Relaxed structures: Si

In pure Si, every Si atom was replaced by Ge or Sn. Each began in the structure of Si, and the atoms and the lattice relaxed within its symmetry.

Si (I4/mmm), relaxed in MS1 (VASP):
{"group": "I4/mmm", "cell": {"a": 6.659, "c": 3.848}, "sites": [["Si", "8h", 0.1787, 0.1787, 0]]}

Ge (I4/mmm), relaxed in MS1 (VASP):
{"group": "I4/mmm", "cell": {"a": 6.931, "c": 3.986}, "sites": [["Ge", "8h", 0.1786, 0.1786, 0]]}

Sn (I4/mmm), relaxed in r2SCAN (VASP):
{"group": "I4/mmm", "cell": {"a": 8.027, "c": 4.65}, "sites": [["Sn", "8h", 0.1786, 0.1786, 0]]}

Sn (I4/mmm), relaxed in MS1 (VASP):
{"group": "I4/mmm", "cell": {"a": 8.005, "c": 4.655}, "sites": [["Sn", "8h", 0.1787, 0.1787, 0]]}
